Relaxed structures from a DFT study of Gd on Ge's site in Ge (Fd-3m)

They can include metastable forms and reference structures, such as a clean host or a free molecule. Learned potentials proposed many of the starting structures, and made any amorphous part.

A periodic cell (GdGe53, charge -1), relaxed in r2SCAN:
54
Lattice="8.5147 -8.5147 0 8.5147 0 8.5147 0 -8.5147 8.5147" pbc="T T T"
Gd 9.693 -8.318 1.556
Ge 7.792 -6.343 1.993
Ge 4.905 -3.49 2.048
Ge 3.036 -1.61 3.053
Ge 6.351 -7.706 3.483
Ge 3.517 -4.93 3.528
Ge 9.132 -10.66 3.582
Ge 7.734 -9.147 4.921
Ge 4.917 -6.365 4.925
Ge 10.563 -6.303 4.923
Ge 7.778 -3.489 4.916
Ge 2.062 -3.601 5.028
Ge 5.002 -0.641 5.012
Ge 6.366 -10.628 6.34
Ge 6.356 -4.931 6.33
Ge 12.046 -10.627 6.376
Ge 9.199 -7.774 6.36
Ge 3.495 -7.739 6.352
Ge 9.212 -13.558 6.459
Ge 4.945 -9.174 7.713
Ge 10.591 -3.531 7.704
Ge 7.781 -12.056 7.763
Ge 10.623 -9.198 7.775
Ge 7.77 -6.35 7.762
Ge 13.484 -6.36 7.758
Ge 4.952 -3.534 7.784
Ge 1.96 -6.588 7.899
Ge 8.007 -0.557 7.864
Ge 11.996 -13.505 9.104
Ge 3.45 -10.558 9.101
Ge 14.931 -10.575 9.098
Ge 6.34 -13.437 9.199
Ge 9.199 -10.629 9.192
Ge 6.359 -7.79 9.189
Ge 12.057 -7.775 9.189
Ge 9.214 -4.942 9.187
Ge 10.632 -12.069 10.576
Ge 7.783 -9.204 10.608
Ge 13.503 -9.201 10.573
Ge 10.63 -6.364 10.607
Ge 4.937 -6.34 10.574
Ge 7.764 -3.517 10.57
Ge 14.893 -13.469 12.035
Ge 9.136 -13.426 12.003
Ge 6.341 -10.605 12.035
Ge 12.047 -10.614 11.975
Ge 9.212 -7.788 12.04
Ge 12.06 -16.217 12.084
Ge 13.457 -12.031 13.407
Ge 10.646 -9.219 13.433
Ge 7.791 -6.37 13.458
Ge 12.054 -13.457 14.85
Ge 9.167 -10.597 14.853
Ge 14.97 -16.311 14.96

A periodic cell (GdGe53, charge +1), relaxed in r2SCAN:
54
Lattice="8.5147 -8.5147 0 8.5147 0 8.5147 0 -8.5147 8.5147" pbc="T T T"
Gd 9.085 -7.648 1.852
Ge 2.481 -1.058 2.055
Ge 5.139 -3.722 2.268
Ge 7.133 -5.716 2.471
Ge 9.279 -10.693 3.469
Ge 6.231 -7.77 3.561
Ge 3.512 -5.032 3.597
Ge 7.859 -9.174 4.827
Ge 10.593 -6.443 4.82
Ge 2.132 -3.573 4.989
Ge 5.002 -0.713 4.991
Ge 4.852 -6.426 5.114
Ge 7.84 -3.434 5.121
Ge 6.411 -10.614 6.236
Ge 9.221 -7.799 6.341
Ge 9.271 -13.564 6.398
Ge 12.078 -10.655 6.37
Ge 6.373 -4.958 6.391
Ge 3.433 -7.839 6.524
Ge 7.89 -11.977 7.647
Ge 13.405 -6.464 7.643
Ge 5.026 -9.255 7.748
Ge 10.647 -9.221 7.745
Ge 10.673 -3.617 7.745
Ge 7.807 -6.391 7.768
Ge 4.963 -3.551 7.811
Ge 1.896 -6.576 7.992
Ge 7.988 -0.484 8.004
Ge 6.373 -13.459 8.856
Ge 12.012 -13.532 9.12
Ge 3.8 -10.901 9.109
Ge 14.948 -10.601 9.121
Ge 9.229 -10.62 9.193
Ge 6.402 -7.822 9.199
Ge 12.048 -7.8 9.193
Ge 9.237 -4.986 9.198
Ge 10.668 -12.049 10.56
Ge 7.823 -9.217 10.627
Ge 13.473 -9.24 10.562
Ge 4.966 -6.375 10.562
Ge 10.633 -6.405 10.626
Ge 7.796 -3.548 10.563
Ge 12.12 -16.379 11.984
Ge 14.92 -13.5 11.993
Ge 12.048 -10.622 12.033
Ge 9.191 -13.32 12.076
Ge 6.454 -10.613 12.111
Ge 9.229 -7.811 12.078
Ge 13.492 -12.071 13.371
Ge 10.646 -9.232 13.493
Ge 7.798 -6.38 13.457
Ge 12.035 -13.507 14.744
Ge 14.987 -16.366 14.914
Ge 9.257 -10.532 15.045

A periodic cell (GdGe53, atomic moments summing to 0.7 μB), relaxed in r2SCAN:
54
Lattice="8.5147 -8.5147 0 8.5147 0 8.5147 0 -8.5147 8.5147" pbc="T T T"
Gd 8.905 -7.489 1.685
Ge 2.315 -0.884 2.029
Ge 5.09 -3.674 2.115
Ge 7.03 -5.612 2.799
Ge 9.289 -10.678 3.483
Ge 3.56 -5.009 3.538
Ge 6.3 -7.869 3.584
Ge 7.872 -9.244 4.902
Ge 10.671 -6.459 4.904
Ge 2.147 -3.588 4.941
Ge 5.019 -0.727 4.94
Ge 4.881 -6.443 5.048
Ge 7.865 -3.468 5.05
Ge 12.085 -10.658 6.341
Ge 6.398 -10.64 6.309
Ge 9.287 -13.536 6.367
Ge 9.235 -7.815 6.368
Ge 6.395 -4.977 6.354
Ge 3.451 -7.813 6.487
Ge 7.87 -12.038 7.688
Ge 13.463 -6.453 7.682
Ge 4.985 -9.243 7.764
Ge 10.664 -9.245 7.762
Ge 7.811 -6.394 7.775
Ge 4.979 -3.563 7.772
Ge 10.665 -3.571 7.766
Ge 1.921 -6.532 7.935
Ge 7.954 -0.506 7.938
Ge 6.46 -13.555 9
Ge 12.031 -13.528 9.106
Ge 14.95 -10.614 9.104
Ge 3.684 -10.78 9.164
Ge 9.227 -10.644 9.194
Ge 6.394 -7.82 9.197
Ge 12.066 -7.805 9.191
Ge 9.239 -4.977 9.197
Ge 10.682 -12.063 10.567
Ge 13.484 -9.262 10.561
Ge 7.815 -9.23 10.617
Ge 4.956 -6.383 10.572
Ge 10.646 -6.4 10.615
Ge 7.805 -3.535 10.573
Ge 12.11 -16.383 12.002
Ge 14.92 -13.498 11.995
Ge 12.061 -10.638 12.05
Ge 9.293 -13.407 12.1
Ge 6.431 -10.665 12.054
Ge 9.232 -7.816 12.051
Ge 13.5 -12.081 13.408
Ge 7.809 -6.387 13.448
Ge 10.644 -9.23 13.482
Ge 12.062 -13.495 14.824
Ge 14.963 -16.381 14.882
Ge 9.234 -10.553 15.007

A periodic cell (GdGe53, charge -2, atomic moments summing to 0.6 μB), relaxed in r2SCAN:
54
Lattice="8.5147 -8.5147 0 8.5147 0 8.5147 0 -8.5147 8.5147" pbc="T T T"
Gd 9.815 -8.466 1.51
Ge 7.884 -6.426 1.946
Ge 4.899 -3.491 2.034
Ge 3.045 -1.602 3.066
Ge 6.385 -7.702 3.47
Ge 3.535 -4.933 3.532
Ge 9.144 -10.675 3.62
Ge 7.745 -9.151 4.918
Ge 4.935 -6.381 4.918
Ge 10.568 -6.281 4.935
Ge 7.779 -3.492 4.906
Ge 2.087 -3.598 5.038
Ge 4.971 -0.641 5.009
Ge 6.374 -10.614 6.345
Ge 6.355 -4.928 6.335
Ge 12.062 -10.637 6.403
Ge 9.203 -7.77 6.361
Ge 3.496 -7.73 6.358
Ge 9.215 -13.547 6.458
Ge 4.934 -9.182 7.714
Ge 10.59 -3.514 7.691
Ge 7.773 -12.059 7.768
Ge 10.625 -9.197 7.783
Ge 7.768 -6.352 7.769
Ge 13.482 -6.343 7.759
Ge 4.959 -3.54 7.817
Ge 1.929 -6.599 7.906
Ge 8.005 -0.51 7.863
Ge 11.987 -13.521 9.112
Ge 3.418 -10.553 9.083
Ge 14.947 -10.557 9.098
Ge 6.374 -13.472 9.227
Ge 9.198 -10.632 9.198
Ge 6.346 -7.793 9.193
Ge 12.063 -7.771 9.193
Ge 9.219 -4.933 9.181
Ge 10.631 -12.075 10.587
Ge 7.777 -9.205 10.613
Ge 13.511 -9.199 10.581
Ge 4.921 -6.352 10.596
Ge 10.631 -6.358 10.609
Ge 7.779 -3.5 10.573
Ge 14.895 -13.461 12.021
Ge 9.125 -13.447 11.996
Ge 6.326 -10.608 12.039
Ge 12.05 -10.613 11.981
Ge 9.208 -7.783 12.043
Ge 12.017 -16.207 12.116
Ge 13.46 -12.032 13.418
Ge 10.645 -9.217 13.44
Ge 7.782 -6.359 13.459
Ge 12.037 -13.454 14.861
Ge 9.145 -10.586 14.857
Ge 14.943 -16.305 14.95

A periodic cell (GdGe53, charge -2, atomic moments summing to 0.6 μB), relaxed in r2SCAN:
54
Lattice="8.5147 -8.5147 0 8.5147 0 8.5147 0 -8.5147 8.5147" pbc="T T T"
Gd 9.741 -8.525 1.532
Ge 7.869 -6.434 1.976
Ge 4.879 -3.509 2.049
Ge 3.021 -1.61 3.075
Ge 6.368 -7.719 3.497
Ge 3.524 -4.952 3.556
Ge 9.133 -10.712 3.666
Ge 7.735 -9.168 4.943
Ge 7.752 -3.499 4.918
Ge 4.916 -6.401 4.95
Ge 10.547 -6.283 4.951
Ge 4.923 -0.655 4.998
Ge 2.073 -3.635 5.075
Ge 12.044 -10.65 6.421
Ge 6.359 -10.628 6.373
Ge 9.19 -7.777 6.378
Ge 3.471 -7.745 6.394
Ge 6.338 -4.939 6.356
Ge 9.197 -13.581 6.496
Ge 4.914 -9.197 7.742
Ge 10.565 -3.528 7.703
Ge 7.759 -12.076 7.792
Ge 10.61 -9.208 7.8
Ge 7.752 -6.364 7.788
Ge 13.467 -6.356 7.772
Ge 4.943 -3.551 7.837
Ge 7.966 -0.524 7.851
Ge 1.908 -6.625 7.961
Ge 11.972 -13.527 9.136
Ge 3.398 -10.581 9.102
Ge 14.93 -10.566 9.117
Ge 6.356 -13.488 9.246
Ge 9.184 -10.642 9.216
Ge 6.328 -7.802 9.214
Ge 12.049 -7.781 9.209
Ge 9.199 -4.943 9.202
Ge 10.617 -12.081 10.61
Ge 7.762 -9.215 10.629
Ge 13.495 -9.209 10.601
Ge 4.905 -6.358 10.616
Ge 10.617 -6.367 10.625
Ge 7.762 -3.51 10.596
Ge 14.878 -13.472 12.044
Ge 9.103 -13.449 12.016
Ge 6.302 -10.617 12.048
Ge 12.035 -10.62 12.004
Ge 11.969 -16.209 12.106
Ge 9.194 -7.794 12.059
Ge 13.445 -12.04 13.441
Ge 10.629 -9.225 13.461
Ge 7.766 -6.374 13.478
Ge 14.902 -16.324 14.943
Ge 12.018 -13.465 14.879
Ge 9.121 -10.6 14.868

A periodic cell (GdGe127, charge -1), relaxed in r2SCAN:
128
Lattice="11.353 -11.353 0 11.353 0 11.353 0 -11.353 11.353" pbc="T T T"
Gd 12.535 -11.161 1.531
Ge 10.631 -9.196 2.043
Ge 7.794 -6.374 2.144
Ge 4.957 -3.541 2.066
Ge 3.035 -1.614 3.031
Ge 9.204 -10.565 3.533
Ge 3.539 -4.949 3.548
Ge 11.985 -13.513 3.591
Ge 6.367 -7.796 3.559
Ge 10.6 -12.009 4.964
Ge 7.775 -9.216 4.982
Ge 13.429 -9.174 4.966
Ge 4.946 -6.379 4.966
Ge 10.632 -6.352 4.982
Ge 2.079 -3.596 5.026
Ge 7.793 -3.527 4.967
Ge 5.006 -0.658 5.016
Ge 9.222 -13.482 6.38
Ge 14.896 -13.477 6.389
Ge 6.378 -10.646 6.391
Ge 12.063 -10.641 6.399
Ge 3.539 -7.803 6.396
Ge 9.212 -7.793 6.387
Ge 6.378 -4.963 6.387
Ge 12.053 -16.378 6.462
Ge 10.636 -14.903 7.808
Ge 7.805 -12.067 7.8
Ge 13.485 -12.064 7.814
Ge 4.961 -9.229 7.793
Ge 10.636 -9.216 7.803
Ge 16.325 -9.216 7.807
Ge 7.796 -6.383 7.812
Ge 13.484 -6.386 7.799
Ge 4.961 -3.544 7.81
Ge 10.642 -3.548 7.787
Ge 2.118 -6.442 7.87
Ge 7.855 -0.701 7.865
Ge 9.227 -16.325 9.227
Ge 14.898 -16.322 9.233
Ge 6.391 -13.487 9.221
Ge 12.056 -13.481 9.229
Ge 17.738 -13.481 9.232
Ge 3.533 -10.594 9.225
Ge 9.219 -10.642 9.225
Ge 14.902 -10.637 9.228
Ge 6.37 -7.804 9.225
Ge 12.062 -7.803 9.226
Ge 9.219 -4.958 9.223
Ge 12.09 -19.233 9.301
Ge 10.646 -17.753 10.644
Ge 7.805 -14.912 10.64
Ge 13.472 -14.903 10.647
Ge 10.635 -12.064 10.644
Ge 16.324 -12.053 10.646
Ge 4.972 -12.033 10.592
Ge 7.794 -9.225 10.64
Ge 13.484 -9.219 10.645
Ge 19.171 -9.225 10.644
Ge 10.642 -6.379 10.639
Ge 16.331 -6.388 10.637
Ge 13.449 -3.56 10.586
Ge 7.8 -3.546 10.65
Ge 4.962 -6.383 10.652
Ge 10.809 -0.616 10.731
Ge 2.023 -9.397 10.76
Ge 14.863 -19.183 11.996
Ge 3.505 -13.448 11.962
Ge 20.603 -13.445 11.991
Ge 9.192 -19.125 12.077
Ge 6.4 -16.34 12.058
Ge 12.061 -16.332 12.072
Ge 17.742 -16.324 12.063
Ge 9.213 -13.484 12.066
Ge 14.9 -13.479 12.059
Ge 6.378 -10.649 12.066
Ge 12.056 -10.639 12.064
Ge 17.753 -10.643 12.072
Ge 9.22 -7.804 12.059
Ge 14.904 -7.797 12.064
Ge 12.067 -4.964 12.064
Ge 4.964 -9.185 13.448
Ge 10.607 -3.545 13.445
Ge 13.483 -17.765 13.473
Ge 10.64 -14.9 13.476
Ge 16.322 -14.901 13.474
Ge 7.799 -12.065 13.485
Ge 13.48 -12.059 13.477
Ge 19.191 -12.062 13.472
Ge 10.636 -9.221 13.482
Ge 16.321 -9.223 13.475
Ge 7.809 -6.388 13.489
Ge 13.485 -6.384 13.483
Ge 14.919 -21.915 14.935
Ge 17.745 -19.165 14.912
Ge 11.989 -19.13 14.891
Ge 9.212 -16.299 14.913
Ge 14.893 -16.326 14.885
Ge 20.584 -16.324 14.912
Ge 6.364 -13.476 14.9
Ge 12.057 -13.479 14.901
Ge 17.749 -13.474 14.883
Ge 9.221 -10.647 14.907
Ge 14.9 -10.638 14.902
Ge 12.063 -7.805 14.904
Ge 16.318 -17.736 16.308
Ge 13.485 -14.902 16.309
Ge 19.156 -14.898 16.309
Ge 10.647 -12.057 16.326
Ge 16.324 -12.066 16.308
Ge 7.809 -9.231 16.332
Ge 13.476 -9.228 16.324
Ge 10.649 -6.392 16.33
Ge 14.901 -19.154 17.735
Ge 20.586 -19.168 17.748
Ge 12.064 -16.312 17.742
Ge 17.739 -16.322 17.735
Ge 9.218 -13.474 17.746
Ge 14.897 -13.477 17.733
Ge 17.789 -21.99 17.811
Ge 12.069 -10.649 17.758
Ge 16.32 -14.9 19.147
Ge 19.161 -17.74 19.151
Ge 13.492 -12.07 19.172
Ge 10.65 -9.23 19.181
Ge 20.644 -22.022 20.644
Ge 17.744 -19.16 20.578
Ge 14.905 -16.327 20.57
Ge 12.015 -13.477 20.564

A periodic cell (GdGe127, atomic moments summing to 0.7 μB), relaxed in r2SCAN:
128
Lattice="11.353 -11.353 0 11.353 0 11.353 0 -11.353 11.353" pbc="T T T"
Gd 11.729 -10.317 1.65
Ge 2.295 -0.868 2.047
Ge 7.847 -6.426 2.103
Ge 5.026 -3.603 2.152
Ge 9.864 -8.442 2.812
Ge 12.125 -13.508 3.513
Ge 9.152 -10.695 3.598
Ge 6.394 -7.822 3.551
Ge 3.558 -4.988 3.557
Ge 10.7 -12.08 4.945
Ge 13.506 -9.282 4.947
Ge 7.742 -9.254 5.04
Ge 4.979 -6.404 4.974
Ge 10.68 -6.322 5.038
Ge 2.146 -3.571 4.983
Ge 7.829 -3.559 4.973
Ge 4.996 -0.726 4.985
Ge 12.068 -16.332 6.391
Ge 9.233 -13.479 6.358
Ge 14.909 -13.488 6.391
Ge 12.068 -10.647 6.396
Ge 3.556 -7.819 6.398
Ge 9.234 -7.81 6.388
Ge 6.396 -4.973 6.391
Ge 6.33 -10.66 6.463
Ge 10.651 -14.892 7.784
Ge 7.818 -12.073 7.799
Ge 13.491 -12.069 7.807
Ge 10.649 -9.225 7.811
Ge 16.315 -9.229 7.784
Ge 2.136 -6.399 7.803
Ge 7.815 -6.394 7.81
Ge 13.496 -6.397 7.799
Ge 4.976 -3.555 7.809
Ge 7.823 -0.718 7.801
Ge 4.915 -9.239 7.876
Ge 10.66 -3.495 7.876
Ge 12.117 -19.193 9.235
Ge 9.229 -16.307 9.204
Ge 14.906 -16.329 9.224
Ge 6.401 -13.487 9.217
Ge 12.065 -13.486 9.222
Ge 17.749 -13.485 9.224
Ge 9.229 -10.651 9.226
Ge 14.908 -10.643 9.222
Ge 6.386 -7.807 9.234
Ge 12.072 -7.807 9.228
Ge 9.227 -4.966 9.233
Ge 3.475 -10.623 9.314
Ge 10.698 -17.71 10.575
Ge 7.812 -14.906 10.64
Ge 13.49 -14.903 10.634
Ge 4.987 -12.059 10.628
Ge 10.651 -12.067 10.64
Ge 16.324 -12.067 10.634
Ge 19.133 -9.276 10.572
Ge 7.809 -9.231 10.642
Ge 13.489 -9.229 10.64
Ge 10.651 -6.387 10.642
Ge 16.328 -6.389 10.641
Ge 7.805 -3.554 10.65
Ge 13.485 -3.566 10.627
Ge 4.973 -6.385 10.651
Ge 1.961 -9.338 10.786
Ge 10.756 -0.543 10.784
Ge 9.239 -19.171 11.891
Ge 14.882 -19.193 11.998
Ge 3.668 -13.598 12.01
Ge 20.615 -13.465 11.995
Ge 6.41 -16.341 12.057
Ge 12.07 -16.315 12.063
Ge 17.739 -16.319 12.068
Ge 9.233 -13.489 12.063
Ge 14.903 -13.482 12.06
Ge 6.393 -10.649 12.071
Ge 12.069 -10.646 12.065
Ge 17.738 -10.646 12.061
Ge 9.231 -7.811 12.06
Ge 14.909 -7.811 12.062
Ge 12.073 -4.972 12.068
Ge 13.524 -17.732 13.444
Ge 19.156 -12.101 13.44
Ge 10.653 -14.9 13.482
Ge 16.32 -14.896 13.482
Ge 7.819 -12.068 13.48
Ge 13.489 -12.065 13.48
Ge 4.96 -9.217 13.462
Ge 10.65 -9.226 13.48
Ge 16.322 -9.231 13.481
Ge 7.811 -6.388 13.475
Ge 13.489 -6.397 13.48
Ge 10.641 -3.54 13.46
Ge 14.934 -22.059 14.87
Ge 17.742 -19.166 14.891
Ge 12.121 -19.092 14.949
Ge 9.245 -16.329 14.903
Ge 14.901 -16.312 14.911
Ge 20.588 -16.32 14.891
Ge 6.412 -13.491 14.911
Ge 12.07 -13.48 14.907
Ge 17.736 -13.477 14.911
Ge 9.234 -10.648 14.905
Ge 14.903 -10.647 14.909
Ge 12.071 -7.811 14.906
Ge 16.328 -17.741 16.304
Ge 13.485 -14.893 16.332
Ge 19.163 -14.906 16.304
Ge 10.653 -12.063 16.325
Ge 16.315 -12.064 16.333
Ge 7.811 -9.226 16.314
Ge 13.484 -9.232 16.328
Ge 10.647 -6.389 16.314
Ge 17.756 -22.001 17.745
Ge 14.902 -19.165 17.711
Ge 20.586 -19.165 17.739
Ge 17.743 -16.322 17.735
Ge 9.242 -13.489 17.749
Ge 12.083 -16.263 17.816
Ge 14.897 -13.476 17.759
Ge 12.066 -10.647 17.758
Ge 19.164 -17.742 19.146
Ge 16.327 -14.904 19.153
Ge 13.481 -12.06 19.191
Ge 10.645 -9.225 19.171
Ge 20.613 -22.051 20.586
Ge 17.728 -19.159 20.557
Ge 14.91 -16.334 20.569
Ge 12.046 -13.409 20.668

A periodic cell (GdGe127, charge -1), relaxed in r2SCAN:
128
Lattice="11.353 -11.353 0 11.353 0 11.353 0 -11.353 11.353" pbc="T T T"
Gd 12.522 -11.15 1.472
Ge 10.628 -9.2 2.033
Ge 7.794 -6.376 2.138
Ge 4.97 -3.552 2.066
Ge 3.012 -1.593 2.996
Ge 9.213 -10.576 3.517
Ge 3.539 -4.948 3.536
Ge 11.985 -13.518 3.583
Ge 6.376 -7.795 3.554
Ge 10.6 -12.023 4.966
Ge 7.792 -9.218 4.977
Ge 13.442 -9.182 4.967
Ge 4.95 -6.373 4.967
Ge 10.636 -6.37 4.977
Ge 2.08 -3.597 5.019
Ge 7.787 -3.533 4.965
Ge 5.007 -0.659 5.011
Ge 9.218 -13.481 6.383
Ge 14.894 -13.475 6.374
Ge 6.381 -10.641 6.384
Ge 12.055 -10.637 6.388
Ge 3.539 -7.796 6.391
Ge 9.212 -7.792 6.386
Ge 6.376 -4.959 6.386
Ge 12.051 -16.38 6.452
Ge 10.636 -14.906 7.81
Ge 7.803 -12.064 7.804
Ge 13.479 -12.063 7.806
Ge 4.969 -9.22 7.792
Ge 10.634 -9.215 7.807
Ge 16.323 -9.219 7.81
Ge 7.796 -6.379 7.813
Ge 13.482 -6.385 7.803
Ge 10.637 -3.552 7.791
Ge 4.957 -3.539 7.807
Ge 2.118 -6.435 7.869
Ge 7.846 -0.702 7.861
Ge 9.231 -16.327 9.227
Ge 14.898 -16.318 9.23
Ge 6.392 -13.488 9.219
Ge 12.057 -13.48 9.223
Ge 17.735 -13.479 9.23
Ge 3.535 -10.589 9.221
Ge 9.22 -10.642 9.224
Ge 14.898 -10.639 9.223
Ge 6.375 -7.799 9.223
Ge 12.06 -7.801 9.224
Ge 9.217 -4.958 9.222
Ge 12.1 -19.233 9.309
Ge 10.649 -17.755 10.647
Ge 7.81 -14.913 10.639
Ge 10.64 -12.062 10.647
Ge 4.975 -12.033 10.596
Ge 7.798 -9.223 10.643
Ge 13.48 -9.223 10.647
Ge 19.171 -9.229 10.645
Ge 10.64 -6.38 10.643
Ge 16.33 -6.389 10.64
Ge 13.452 -3.556 10.596
Ge 13.473 -14.902 10.65
Ge 16.32 -12.054 10.651
Ge 4.971 -6.373 10.652
Ge 7.793 -3.552 10.65
Ge 10.76 -0.659 10.744
Ge 2.077 -9.358 10.77
Ge 14.884 -19.16 12.011
Ge 3.533 -13.466 11.962
Ge 20.578 -13.464 12.011
Ge 9.19 -19.125 12.071
Ge 6.403 -16.336 12.053
Ge 12.058 -16.326 12.068
Ge 17.742 -16.322 12.068
Ge 9.215 -13.481 12.06
Ge 14.897 -13.477 12.061
Ge 6.38 -10.642 12.063
Ge 12.059 -10.643 12.066
Ge 17.746 -10.639 12.067
Ge 9.221 -7.804 12.059
Ge 14.901 -7.799 12.059
Ge 12.063 -4.964 12.062
Ge 13.483 -17.756 13.478
Ge 10.637 -14.9 13.481
Ge 16.32 -14.9 13.482
Ge 7.804 -12.06 13.486
Ge 13.48 -12.063 13.49
Ge 19.175 -12.064 13.479
Ge 4.975 -9.178 13.46
Ge 10.639 -9.222 13.486
Ge 16.321 -9.219 13.482
Ge 7.808 -6.391 13.49
Ge 13.48 -6.388 13.487
Ge 10.6 -3.557 13.459
Ge 14.927 -21.917 14.925
Ge 17.75 -19.16 14.911
Ge 11.997 -19.142 14.874
Ge 9.213 -16.309 14.907
Ge 14.892 -16.321 14.891
Ge 20.579 -16.331 14.908
Ge 6.364 -13.471 14.888
Ge 12.053 -13.481 14.903
Ge 17.741 -13.473 14.892
Ge 9.221 -10.641 14.906
Ge 14.9 -10.636 14.902
Ge 12.059 -7.805 14.905
Ge 16.32 -17.735 16.314
Ge 13.483 -14.9 16.32
Ge 19.155 -14.901 16.314
Ge 10.642 -12.059 16.33
Ge 16.319 -12.065 16.321
Ge 7.816 -9.224 16.343
Ge 13.477 -9.225 16.329
Ge 10.641 -6.398 16.341
Ge 14.9 -19.151 17.736
Ge 12.059 -16.315 17.736
Ge 17.744 -16.324 17.737
Ge 9.213 -13.476 17.741
Ge 14.892 -13.474 17.742
Ge 17.791 -21.987 17.799
Ge 20.593 -19.174 17.761
Ge 12.065 -10.646 17.752
Ge 19.164 -17.745 19.161
Ge 16.321 -14.901 19.152
Ge 13.484 -12.064 19.181
Ge 10.658 -9.238 19.199
Ge 20.638 -22.031 20.647
Ge 17.744 -19.163 20.578
Ge 14.907 -16.325 20.57
Ge 12.009 -13.472 20.567

A periodic cell (GdGe127, charge +1), relaxed in r2SCAN:
128
Lattice="11.353 -11.353 0 11.353 0 11.353 0 -11.353 11.353" pbc="T T T"
Gd 12.062 -10.646 1.68
Ge 7.758 -6.338 2.152
Ge 5.013 -3.592 2.152
Ge 10.197 -8.775 2.345
Ge 2.577 -1.157 2.337
Ge 6.367 -7.807 3.547
Ge 3.548 -4.985 3.549
Ge 12.081 -13.567 3.568
Ge 9.147 -10.632 3.568
Ge 10.677 -12.037 4.938
Ge 13.46 -9.255 4.936
Ge 7.754 -9.204 5.024
Ge 4.964 -6.392 4.988
Ge 10.624 -6.335 5.023
Ge 2.153 -3.602 5.029
Ge 7.813 -3.544 4.987
Ge 5.024 -0.733 5.028
Ge 9.231 -13.48 6.338
Ge 12.06 -16.361 6.425
Ge 14.906 -13.485 6.405
Ge 6.345 -10.648 6.421
Ge 12.067 -10.643 6.394
Ge 3.542 -7.814 6.4
Ge 9.223 -7.803 6.403
Ge 6.389 -4.968 6.393
Ge 10.65 -14.882 7.783
Ge 7.829 -12.057 7.777
Ge 13.485 -12.064 7.814
Ge 4.941 -9.222 7.848
Ge 10.645 -9.225 7.812
Ge 16.304 -9.228 7.779
Ge 2.133 -6.418 7.846
Ge 7.802 -6.384 7.821
Ge 13.478 -6.406 7.779
Ge 4.973 -3.554 7.819
Ge 10.645 -3.52 7.846
Ge 7.838 -0.712 7.844
Ge 9.221 -16.298 9.192
Ge 14.902 -16.323 9.232
Ge 6.412 -13.481 9.188
Ge 12.06 -13.48 9.224
Ge 17.744 -13.483 9.23
Ge 9.229 -10.649 9.222
Ge 14.903 -10.638 9.22
Ge 6.384 -7.803 9.238
Ge 12.07 -7.808 9.221
Ge 9.224 -4.964 9.232
Ge 12.099 -19.216 9.273
Ge 3.491 -10.606 9.276
Ge 10.672 -17.703 10.591
Ge 7.812 -14.892 10.634
Ge 13.483 -14.898 10.642
Ge 10.652 -12.058 10.646
Ge 16.319 -12.062 10.639
Ge 5.007 -12.035 10.589
Ge 19.123 -9.252 10.59
Ge 7.813 -9.227 10.641
Ge 13.481 -9.23 10.642
Ge 10.649 -6.39 10.638
Ge 16.312 -6.391 10.635
Ge 13.456 -3.588 10.589
Ge 4.975 -6.375 10.655
Ge 7.798 -3.556 10.651
Ge 2.02 -9.332 10.803
Ge 10.75 -0.602 10.799
Ge 9.082 -19.015 11.912
Ge 3.694 -13.627 11.905
Ge 14.89 -19.17 12.019
Ge 6.386 -16.318 12.034
Ge 20.589 -13.47 12.02
Ge 12.056 -16.308 12.061
Ge 17.742 -16.319 12.074
Ge 9.227 -13.477 12.057
Ge 14.898 -13.475 12.056
Ge 6.399 -10.648 12.06
Ge 12.066 -10.641 12.068
Ge 17.727 -10.635 12.06
Ge 9.232 -7.808 12.056
Ge 14.898 -7.807 12.057
Ge 12.07 -4.979 12.061
Ge 13.503 -17.725 13.452
Ge 10.65 -14.885 13.482
Ge 16.316 -14.894 13.475
Ge 7.819 -12.059 13.481
Ge 13.485 -12.063 13.482
Ge 19.145 -12.079 13.453
Ge 4.981 -9.207 13.453
Ge 10.645 -9.223 13.482
Ge 16.306 -9.229 13.483
Ge 7.816 -6.392 13.478
Ge 13.482 -6.397 13.483
Ge 10.628 -3.561 13.453
Ge 14.988 -22.015 14.92
Ge 17.753 -19.166 14.898
Ge 12.055 -19.078 14.92
Ge 9.228 -16.3 14.899
Ge 14.898 -16.309 14.897
Ge 20.586 -16.329 14.899
Ge 6.408 -13.481 14.9
Ge 12.064 -13.471 14.908
Ge 17.732 -13.477 14.897
Ge 9.232 -10.642 14.905
Ge 14.894 -10.644 14.909
Ge 12.063 -7.81 14.906
Ge 16.327 -17.737 16.294
Ge 13.485 -14.89 16.324
Ge 19.157 -14.906 16.297
Ge 10.649 -12.054 16.331
Ge 16.313 -12.065 16.326
Ge 7.817 -9.225 16.326
Ge 13.477 -9.227 16.33
Ge 10.646 -6.394 16.328
Ge 14.899 -19.161 17.692
Ge 17.739 -16.32 17.724
Ge 17.783 -21.992 17.776
Ge 20.585 -19.164 17.75
Ge 12.07 -16.278 17.772
Ge 9.236 -13.474 17.752
Ge 14.894 -13.473 17.752
Ge 12.065 -10.643 17.758
Ge 19.156 -17.737 19.146
Ge 16.326 -14.902 19.145
Ge 13.482 -12.059 19.186
Ge 10.647 -9.226 19.183
Ge 17.716 -19.153 20.545
Ge 14.905 -16.342 20.54
Ge 20.635 -22.031 20.625
Ge 12.03 -13.424 20.627
